Relaxed structures: ScAlO3

Biaxial strain was applied to ScAlO3 in the (001) plane. Positive strain is tensile. Indices refer to the conventional cell of the ordered crystal (C2/m). The atoms and the rest of the lattice relaxed, so that the only stress is the imposed one.

ScAlO3 (C2/m), +1.5% biaxial strain in the (001) plane, relaxed in PBEsol (VASP):
{"group": "C2/m", "cell": {"a": 12.783, "b": 3.163, "c": 5.796, "beta": 102.09}, "sites": [["Al", "4i", 0.0872, 0, 0.7881], ["O", "4i", 0.0166, 0.5, 0.7454], ["O", "4i", 0.1516, 0, 0.089], ["O", "4i", 0.1716, 0, 0.5761], ["Sc", "4i", 0.1534, 0.5, 0.3115]]}

ScAlO3 (C2/m), +3% biaxial strain in the (001) plane, relaxed in PBEsol (VASP):
{"group": "C2/m", "cell": {"a": 12.972, "b": 3.21, "c": 5.756, "beta": 102.4}, "sites": [["Al", "4i", 0.0863, 0, 0.7875], ["O", "4i", 0.0173, 0.5, 0.745], ["O", "4i", 0.1491, 0, 0.092], ["O", "4i", 0.172, 0, 0.5789], ["Sc", "4i", 0.1523, 0.5, 0.3133]]}

ScAlO3 (C2/m), +4.5% biaxial strain in the (001) plane, relaxed in PBEsol (VASP):
{"group": "C2/m", "cell": {"a": 13.161, "b": 3.256, "c": 5.721, "beta": 102.78}, "sites": [["Al", "4i", 0.0858, 0, 0.7873], ["O", "4i", 0.0182, 0.5, 0.7449], ["O", "4i", 0.1467, 0, 0.0954], ["O", "4i", 0.1722, 0, 0.5815], ["Sc", "4i", 0.1508, 0.5, 0.3153]]}

ScAlO3 (C2/m), +4.5% biaxial strain in the (001) plane, other dimensions held, relaxed in PBEsol (VASP):
{"group": "C2/m", "cell": {"a": 13.161, "b": 3.256, "c": 5.851, "beta": 102.34}, "sites": [["Al", "4i", 0.0871, 0, 0.7905], ["O", "4i", 0.0192, 0.5, 0.7453], ["O", "4i", 0.1451, 0, 0.0959], ["O", "4i", 0.172, 0, 0.5813], ["Sc", "4i", 0.15, 0.5, 0.3163]]}
